Relaxed structures: NbPtS4

Hydrostatic pressure was applied to NbPtS4. The atoms and the lattice relaxed at each pressure.

NbPtS4 (C2/m), unstable to distortion according to a learned potential, relaxed in LDA (SIESTA):
{"group": "C2/m", "cell": {"a": 12.159, "b": 3.448, "c": 5.914, "beta": 118.94}, "sites": [["Nb", "2a", 0, 0, 0], ["Pt", "2d", 0, 0.5, 0.5], ["S", "4i", 0.1299, 0, 0.4688], ["S", "4i", 0.1336, 0.5, 0.9601]]}

NbPtS4 (C2/m), at 0.5 GPa, relaxed in PBE+D3(BJ) (VASP):
{"group": "C2/m", "cell": {"a": 12.303, "b": 3.474, "c": 5.945, "beta": 118.63}, "sites": [["Nb", "2a", 0, 0, 0], ["Pt", "2d", 0, 0.5, 0.5], ["S", "4i", 0.1287, 0, 0.467], ["S", "4i", 0.1324, 0.5, 0.959]]}

NbPtS4 (C2/m), at 0.5 GPa, relaxed in LDA (SIESTA):
{"group": "C2/m", "cell": {"a": 12.102, "b": 3.442, "c": 5.904, "beta": 119.11}, "sites": [["Nb", "2a", 0, 0, 0], ["Pt", "2d", 0, 0.5, 0.5], ["S", "4i", 0.131, 0, 0.4701], ["S", "4i", 0.1345, 0.5, 0.9616]]}

NbPtS4 (C2/m), at 1 GPa, relaxed in PBE+D3(BJ) (VASP):
{"group": "C2/m", "cell": {"a": 12.231, "b": 3.468, "c": 5.933, "beta": 118.79}, "sites": [["Nb", "2a", 0, 0, 0], ["Pt", "2d", 0, 0.5, 0.5], ["S", "4i", 0.13, 0, 0.4683], ["S", "4i", 0.1335, 0.5, 0.9605]]}

NbPtS4 (C2/m), at 1 GPa, relaxed in LDA (SIESTA):
{"group": "C2/m", "cell": {"a": 12.051, "b": 3.437, "c": 5.893, "beta": 119.21}, "sites": [["Nb", "2a", 0, 0, 0], ["Pt", "2d", 0, 0.5, 0.5], ["S", "4i", 0.132, 0, 0.471], ["S", "4i", 0.1354, 0.5, 0.9627]]}

NbPtS4 (C2/m), at 1.5 GPa, relaxed in PBE+D3(BJ) (VASP):
{"group": "C2/m", "cell": {"a": 12.169, "b": 3.462, "c": 5.92, "beta": 118.92}, "sites": [["Nb", "2a", 0, 0, 0], ["Pt", "2d", 0, 0.5, 0.5], ["S", "4i", 0.1311, 0, 0.4695], ["S", "4i", 0.1345, 0.5, 0.9618]]}

NbPtS4 (C2/m), at 1.5 GPa, relaxed in LDA (SIESTA):
{"group": "C2/m", "cell": {"a": 12.008, "b": 3.432, "c": 5.882, "beta": 119.31}, "sites": [["Nb", "2a", 0, 0, 0], ["Pt", "2d", 0, 0.5, 0.5], ["S", "4i", 0.1329, 0, 0.472], ["S", "4i", 0.1361, 0.5, 0.9639]]}
